Relaxed structures: PbFe2SnO6

Shear strain was applied to PbFe2SnO6 between [1-100] and [11-20]. The strain is the decrease of the right angle between them, in hundredths of a radian. Indices refer to the conventional cell of the ordered crystal (R3). Only the atoms relaxed in the strained cells.

PbFe2SnO6 (R3), +2.25% shear strain between [1-100] and [11-20], spin-polarized, relaxed in PBE (VASP):
10
Lattice="-1.5456 2.7125 -4.7992 3.1526 0.0355 -4.7992 -1.607 -2.748 -4.7992" pbc="T T T"
Pb 0.015 -0.012 -14.215
Fe -0.005 0.003 -10.426
O -0.466 -1.467 -8.865
O 1.495 0.352 -8.858
O -1.04 1.111 -8.863
Sn -0.003 -0.003 -7.368
O -1.694 -0.989 -6.562
O 0.019 1.949 -6.562
O 1.668 -0.959 -6.541
Fe 0.011 0.015 -3.142

PbFe2SnO6 (R3), +4.5% shear strain between [1-100] and [11-20], spin-polarized, relaxed in PBE (VASP):
10
Lattice="-1.5149 2.6948 -4.7992 3.1526 0.0709 -4.7992 -1.6377 -2.7657 -4.7992" pbc="T T T"
Pb 0.029 -0.023 -14.216
Fe -0.009 0.006 -10.425
O -0.481 -1.47 -8.87
O 1.497 0.363 -8.852
O -1.037 1.099 -8.863
Sn -0.006 -0.006 -7.369
O -1.702 -1.008 -6.569
O 0.037 1.952 -6.569
O 1.651 -0.945 -6.526
Fe 0.022 0.031 -3.144

PbFe2SnO6 (R3), +6.75% shear strain between [1-100] and [11-20], spin-polarized, relaxed in PBE (VASP):
10
Lattice="-1.4842 2.677 -4.7992 3.1526 0.1064 -4.7992 -1.6684 -2.7834 -4.7992" pbc="T T T"
Pb 0.043 -0.034 -14.218
Fe -0.013 0.008 -10.423
O -0.495 -1.473 -8.874
O -1.035 1.088 -8.863
O 1.5 0.376 -8.846
Sn -0.009 -0.009 -7.369
O -1.711 -1.026 -6.576
O 0.055 1.955 -6.576
O 1.632 -0.933 -6.51
Fe 0.034 0.047 -3.146
